Computed properties of Hf6P3SeS5 (Cm)

This crystal was derived from Hf2PSe2 (R-3m) by replacing 83.3% of the Se by S in an ordered pattern.

How was it computed?
The geometry is from r2SCAN+D3(BJ) (VASP, 450 eV cutoff) under symmetry constraints. Values from rev-vdW-DF2 (VASP) follow a separate relaxation.

Computing times, on virtual CPUs of a shared Intel Xeon server
Method | k-points | One run
r2SCAN+D3(BJ) (VASP) | 6×6×3 | not given
r2SCAN+D3(BJ) (GPAW) | 6×6×3 | 23 min on 8 CPUs
rev-vdW-DF2 (VASP) | 6×6×3 | not given
One run is the wall time to compute the 15-atom cell from scratch, at fixed geometry with those k-points, plus any analysis of its bands, orbitals and charges, which differs between methods.

The formation energy's elemental references include orthorhombic P and the S8 molecule. The density of states is a broadened average over interpolated bands, and can be 20% or more from the value at the Fermi level itself. The k-mesh alone can make changes of about 3% in the density of states, so its trend here is hardly resolved.

Where are the atoms?
The crystal is monoclinic (Cm). Its primitive cell in extended XYZ format, in Å:
15
Lattice="-0.0003 6.2974 0.0002 5.4536 -3.149 0.0002 -1.8181 -1.0497 -8.9483" pbc="T T T"
P 5.446 -3.145 -0.01
P 3.636 -0.009 -0.01
P 1.825 3.153 -0.01
S 1.815 -1.046 -2.968
S 0 2.099 -2.968
S 3.638 2.095 -2.967
S -0.001 0 -6
S 3.635 -0.001 -5.999
Se 1.817 3.148 -5.836
Hf 1.818 1.026 -7.426
Hf -0.02 4.21 -7.426
Hf 3.655 -2.088 -7.426
Hf 0 4.198 -1.545
Hf 3.635 -2.099 -1.553
Hf 1.818 1.05 -1.545

What does the calculation predict?
Formation energy (eV/atom): r2SCAN+D3(BJ) gives −1.660, rev-vdW-DF2 gives −1.514
Volume per atom (Å³): r2SCAN+D3(BJ) gives 20.49, rev-vdW-DF2 gives 20.48
Density of states within 0.4 eV of E_F (states/eV per atom): r2SCAN+D3(BJ) gives 0.28, rev-vdW-DF2 gives 0.29

It has no band gap in r2SCAN+D3(BJ), and the states at the Fermi level are mainly Hf d.